Relaxed structures: Ga2AlAs3

In Ga2AlAs3, one Ga atom in 10 was replaced by Si, Ni or Zn. All runs used one cell of 30 atoms, in which the atoms and the lattice relaxed.

Ga2AlAs3 (I-4m2), relaxed in PBE (GPAW):
{"group": "I-4m2", "cell": {"a": 4.072, "c": 17.263}, "sites": [["Al", "2b", 0, 0, 0.5], ["As", "2c", 0, 0.5, 0.25], ["As", "4f", 0, 0.5, 0.5824], ["Ga", "4e", 0, 0, 0.1664]]}

Si substituting for Ga in Ga2AlAs3 (I-4m2), 1 in 10, relaxed in PBE (GPAW):
30
Lattice="8.6515 0 -2.8833 -2.8849 0 -8.6532 2.8833 8.6429 -5.7683" pbc="T T T"
As 7.205 7.197 -15.881
Al 8.634 8.641 -14.456
Ga 5.766 5.762 -14.421
Al 2.898 8.641 -14.386
As 7.184 4.322 -12.957
As 4.328 7.197 -12.961
Ga 8.651 5.768 -11.553
Ga 5.743 2.847 -11.535
Ga 2.843 5.772 -11.523
Al 5.755 8.641 -11.539
As 1.477 1.456 -10.053
As 4.281 4.289 -10.055
As 1.42 7.248 -10.093
As 7.209 7.222 -10.094
Si 2.883 2.877 -8.653
Ga 5.767 5.768 -8.635
Al 8.663 8.641 -8.65
As 4.288 1.456 -7.252
As -1.443 1.421 -7.211
As 1.485 4.289 -7.25
As 7.234 4.322 -7.231
As 4.346 7.248 -7.212
Ga 0.023 2.847 -5.77
Ga 5.771 2.902 -5.788
Ga 2.922 5.772 -5.782
As 1.464 1.418 -4.306
As 7.187 1.418 -4.346
As 4.325 4.319 -4.326
Al 0 0.006 -2.884
Ga 2.879 2.902 -2.864

Ni substituting for Ga in Ga2AlAs3 (I-4m2), 1 in 10, spin-polarized, relaxed in PBE (GPAW):
30
Lattice="8.5973 0 -2.864 -2.8682 0 -8.5993 2.8645 8.6099 -5.7316" pbc="T T T"
As 7.16 7.186 -15.772
Ga 5.728 5.746 -14.329
As 7.156 4.307 -12.882
As 4.296 7.186 -12.887
Ga 5.696 2.88 -11.44
Ga 2.867 5.726 -11.444
Ga 8.617 5.728 -11.446
As 1.499 1.486 -9.955
As 1.421 7.195 -10.032
As 7.162 7.19 -10.03
As 4.21 4.236 -9.95
Al 0.016 0.018 -8.6
Al 5.711 0.018 -8.596
Ni 2.864 2.857 -8.598
Ga 5.707 5.728 -8.614
As -1.435 1.426 -7.166
As 4.229 1.486 -7.241
As 1.518 4.236 -7.246
As 7.169 4.307 -7.178
As 4.307 7.195 -7.163
Al 2.882 0.017 -5.753
Ga 0.031 2.88 -5.756
Ga 5.712 2.853 -5.76
Ga 2.861 5.726 -5.752
As 1.444 1.419 -4.295
As 7.152 1.419 -4.301
As 4.298 4.301 -4.298
Al -0.001 0 -2.866
Al 5.714 0.017 -2.843
Ga 2.883 2.853 -2.837

Zn substituting for Ga in Ga2AlAs3 (I-4m2), 1 in 10, relaxed in PBE (GPAW):
30
Lattice="8.6545 0 -2.8839 -2.8844 0 -8.6503 2.8851 8.5798 -5.7671" pbc="T T T"
As 7.213 7.176 -15.851
Ga 5.77 5.725 -14.418
As 7.228 4.29 -12.985
As 4.327 7.176 -12.984
Ga 5.773 2.884 -11.525
Ga 2.913 5.71 -11.53
Ga 8.666 5.715 -11.516
As 1.452 1.431 -10.082
As 4.315 4.269 -10.077
As 1.452 7.152 -10.094
As 7.212 7.166 -10.093
Al 0.002 0.011 -8.674
Zn 2.885 2.847 -8.651
Ga 5.759 5.715 -8.669
Al 5.769 0.011 -8.627
As -1.442 1.417 -7.209
As 4.318 1.431 -7.219
As 1.456 4.269 -7.225
As 7.197 4.29 -7.2
As 4.318 7.152 -7.207
Al 2.901 0.012 -5.777
Ga 5.759 2.831 -5.765
Ga -0.003 2.884 -5.777
Ga 2.857 5.71 -5.771
As 1.432 1.419 -4.34
As 7.222 1.419 -4.311
As 4.327 4.291 -4.325
Al 0 0 -2.883
Al 5.754 0.012 -2.874
Ga 2.895 2.831 -2.886
